Relaxed structures: La2Co3

Films of La2Co3 with (110) faces were cut to different thicknesses. Each has the bulk's composition, and bare surfaces. The in-plane lattice was held at the bulk's, and all atoms relaxed.

The (110) surface of La2Co3 (Cmce), 4.3 Å film, spin-polarized, relaxed in PBEsol:
10
Lattice="7.5863 0 0 0 5.5827 0 0 0 16.5024" pbc="T T F"
La 4.57 1.086 6.633
La 0.744 3.877 6.633
Co 2.654 2.483 8.243
Co 2.654 5.276 8.243
Co 0.757 1.089 8.251
Co 6.448 2.485 8.259
Co 4.55 3.88 8.251
Co 6.447 5.276 8.26
La 4.537 1.091 9.869
La 0.777 3.883 9.869

The (110) surface of La2Co3 (Cmce), 6.4 Å film, spin-polarized, relaxed in PBEsol:
15
Lattice="7.5863 0 0 0 5.5827 0 0 0 18.6375" pbc="T T F"
La 3.157 2.697 6.335
Co 2.272 0.699 6.837
Co 0.14 1.579 7.515
La 4.764 0.165 7.822
Co 5.708 2.546 8.008
La 0.566 4.352 8.231
Co 1.923 1.811 8.869
Co 3.793 2.981 9.319
Co 5.664 4.151 9.768
La 7.02 1.61 10.406
Co 1.879 3.416 10.63
La 2.823 0.215 10.816
Co 7.447 4.383 11.122
Co 5.314 5.263 11.8
La 4.43 3.265 12.302

The (110) surface of La2Co3 (Cmce), 8.5 Å film, spin-polarized, relaxed in PBEsol:
20
Lattice="7.5863 0 0 0 5.5827 0 0 0 20.7726" pbc="T T F"
La 2.953 2.555 6.427
Co 2.303 0.456 7.052
Co 0.044 1.418 7.501
La 4.889 5.547 7.503
Co 5.641 2.518 7.944
La 0.45 4.202 8.373
Co 1.73 1.794 8.925
Co 3.778 2.722 9.311
Co 5.567 4.015 9.875
La 6.784 1.502 10.338
La 2.991 5.454 10.434
Co 1.774 2.941 10.897
Co 7.571 4.234 11.462
Co 5.523 5.161 11.847
La 4.243 2.753 12.399
Co 1.847 4.437 12.828
La 1.095 1.409 13.27
Co 3.837 5.538 13.271
Co 6.096 0.917 13.72
La 6.746 4.401 14.346
